Relaxed structures: CdIn2O4

In CdIn2O4, a fraction x of the Cd atoms was replaced by Zn. Every composition used one cell of 14 atoms with 2 of these sites, and the atoms and the lattice relaxed.

ZnIn2O4 (Fd-3m), relaxed in PBE (GPAW):
{"group": "Fd-3m", "origin": 2, "cell": {"a": 9.032}, "sites": [["In", "16d", 0, 0, 0.5], ["O", "32e", 0.0062, 0.0062, 0.7438], ["Zn", "8a", 0.125, 0.125, 0.125]]}
